Relaxed structures: MgSnN2

In MgSnN2, every N atom was replaced by P, As or Sb. Each began in the structure of MgSnN2, and the atoms and the lattice relaxed within its symmetry.

MgSnN2 (R3m), relaxed in PBE+D3(BJ) (VASP):
{"group": "R3m", "cell": {"a": 3.412, "c": 16.817}, "sites": [["Mg", "3a", 0, 0, 0.9957], ["N", "3a", 0, 0, 0.1223], ["N", "3a", 0, 0, 0.6256], ["Sn", "3a", 0, 0, 0.5064]]}

MgSnP2 (R3m), relaxed in r2SCAN (VASP):
{"group": "R3m", "cell": {"a": 4.133, "c": 20.311}, "sites": [["Mg", "3a", 0, 0, 0.9921], ["P", "3a", 0, 0, 0.122], ["P", "3a", 0, 0, 0.6276], ["Sn", "3a", 0, 0, 0.5083]]}

MgSnP2 (R3m), relaxed in PBEsol (Quantum ESPRESSO):
{"group": "R3m", "cell": {"a": 4.127, "c": 20.219}, "sites": [["Mg", "3a", 0, 0, 0.0082], ["P", "3a", 0, 0, 0.3717], ["P", "3a", 0, 0, 0.8783], ["Sn", "3a", 0, 0, 0.4918]]}

MgSnP2 (R3m), relaxed in PBE+D3(BJ) (VASP):
{"group": "R3m", "cell": {"a": 4.124, "c": 20.134}, "sites": [["Mg", "3a", 0, 0, 0.9916], ["P", "3a", 0, 0, 0.1211], ["P", "3a", 0, 0, 0.6291], ["Sn", "3a", 0, 0, 0.5082]]}

MgSnP2 (R3m), relaxed in LDA (CP2K):
{"group": "R3m", "cell": {"a": 4.1, "c": 20.068}, "sites": [["Mg", "3a", 0, 0, 0.9916], ["P", "3a", 0, 0, 0.1222], ["P", "3a", 0, 0, 0.6278], ["Sn", "3a", 0, 0, 0.5084]]}

MgSnAs2 (R3m), relaxed in r2SCAN (VASP):
{"group": "R3m", "cell": {"a": 4.285, "c": 20.905}, "sites": [["As", "3a", 0, 0, 0.1211], ["As", "3a", 0, 0, 0.6297], ["Mg", "3a", 0, 0, 0.9907], ["Sn", "3a", 0, 0, 0.5085]]}

MgSnAs2 (R3m), relaxed in LDA (CP2K):
{"group": "R3m", "cell": {"a": 4.253, "c": 20.577}, "sites": [["As", "3a", 0, 0, 0.1212], ["As", "3a", 0, 0, 0.6303], ["Mg", "3a", 0, 0, 0.99], ["Sn", "3a", 0, 0, 0.5085]]}

MgSnSb2 (R3m), relaxed in r2SCAN (VASP):
{"group": "R3m", "cell": {"a": 4.637, "c": 22.427}, "sites": [["Mg", "3a", 0, 0, 0.9901], ["Sb", "3a", 0, 0, 0.1209], ["Sb", "3a", 0, 0, 0.6311], ["Sn", "3a", 0, 0, 0.5079]]}

MgSnSb2 (R3m), relaxed in PBE+D3(BJ) (VASP):
{"group": "R3m", "cell": {"a": 4.632, "c": 22.034}, "sites": [["Mg", "3a", 0, 0, 0.0114], ["Sb", "3a", 0, 0, 0.3661], ["Sb", "3a", 0, 0, 0.8802], ["Sn", "3a", 0, 0, 0.4923]]}

MgSnSb2 (R3m), relaxed in LDA (CP2K):
{"group": "R3m", "cell": {"a": 4.583, "c": 22.039}, "sites": [["Mg", "3a", 0, 0, 0.9899], ["Sb", "3a", 0, 0, 0.121], ["Sb", "3a", 0, 0, 0.6314], ["Sn", "3a", 0, 0, 0.5076]]}
